Trigonal GaBiS from first principles

This crystal was modelled from FeBiO (R-3m) by replacing Fe by Ga, then replacing O by S.

Structure relaxed by r2SCAN+rVV10 in the program VASP.

Computing times, on virtual CPUs of a shared Intel Xeon server
Method | k-points | One run
r2SCAN+rVV10 (VASP) | 12×12×12 | 3.8 min on 8 CPUs
One run is the wall time to compute the 6-atom cell from scratch, at fixed geometry with those k-points, plus any analysis of its bands, orbitals and charges, which differs between methods.

An atom moved by 1.1 Å as the cell relaxed, so its bonds may not be those that it was built with. A machine-learned potential finds that this structure, once disturbed, distorts and gains at least 120 meV per atom. The formation energy's elemental references include the S8 molecule. The density of states is a broadened average over interpolated bands, and can be 20% or more from the value at the Fermi level itself.

The crystal is trigonal (R-3m). Its primitive cell in extended XYZ format, in Å:
6
Lattice="1.7446 3.0217 0 -1.7446 3.0217 0 0 -2.0145 13.7335" pbc="T T T"
S 0 2.014 1.581
S 0 2.014 12.152
Ga 0 0 10.999
Ga 0 4.029 2.735
Bi 0 0 5.172
Bi 0 4.029 8.561

Property | r2SCAN+rVV10
Formation energy (eV/atom) | −0.314
Volume per atom (Å³) | 24.13
Density of states at E_F (states/eV per atom) | 0.26

It has no band gap in r2SCAN+rVV10, and the states at the Fermi level are mainly Bi p.